Relaxed structures: NiCr2O4

In NiCr2O4, one Ni atom in 4 was replaced by Cu, Sb or Au. All runs used one cell of 28 atoms, in which the atoms and the lattice relaxed.

NiCr2O4 (I41/amd), spin-polarized, relaxed in PBEsol (VASP):
{"group": "I4_1/amd", "origin": 2, "cell": {"a": 5.812, "c": 8.211}, "sites": [["Cr", "8d", 0, 0, 0.5], ["Ni", "4a", 0, 0.25, 0.875], ["O", "16h", 0, 0.0234, 0.2615]]}

Cu substituting for Ni in NiCr2O4 (I41/amd), 1 in 4, spin-polarized, relaxed in PBEsol (VASP):
{"group": "P-4m2", "cell": {"a": 5.818, "c": 8.222}, "sites": [["Cr", "4j", 0, 0.2506, 0.3752], ["Cr", "4k", 0.2494, 0.5, 0.1258], ["Cu", "1a", 0, 0, 0], ["Ni", "1c", 0.5, 0.5, 0.5], ["Ni", "2g", 0, 0.5, 0.7505], ["O", "4j", 0, 0.2265, 0.6139], ["O", "4j", 0, 0.2764, 0.1392], ["O", "4k", 0.2268, 0.5, 0.3649], ["O", "4k", 0.2732, 0.5, 0.8871]]}

Sb substituting for Ni in NiCr2O4 (I41/amd), 1 in 4, spin-polarized, relaxed in PBEsol (VASP):
{"group": "P-4m2", "cell": {"a": 5.949, "c": 8.237}, "sites": [["Cr", "4j", 0, 0.2539, 0.3842], ["Cr", "4k", 0.2587, 0.5, 0.1314], ["Ni", "1c", 0.5, 0.5, 0.5], ["Ni", "2g", 0, 0.5, 0.7475], ["O", "4j", 0, 0.2184, 0.6193], ["O", "4j", 0, 0.29, 0.1465], ["O", "4k", 0.2234, 0.5, 0.3711], ["O", "4k", 0.2755, 0.5, 0.8873], ["Sb", "1a", 0, 0, 0]]}

Au substituting for Ni in NiCr2O4 (I41/amd), 1 in 4, spin-polarized, relaxed in PBEsol (VASP):
{"group": "P-4m2", "cell": {"a": 5.863, "c": 8.338}, "sites": [["Au", "1a", 0, 0, 0], ["Cr", "4j", 0, 0.2524, 0.3806], ["Cr", "4k", 0.2532, 0.5, 0.13], ["Ni", "1c", 0.5, 0.5, 0.5], ["Ni", "2g", 0, 0.5, 0.7536], ["O", "4j", 0, 0.225, 0.6153], ["O", "4j", 0, 0.2918, 0.1533], ["O", "4k", 0.2273, 0.5, 0.3691], ["O", "4k", 0.2723, 0.5, 0.8906]]}
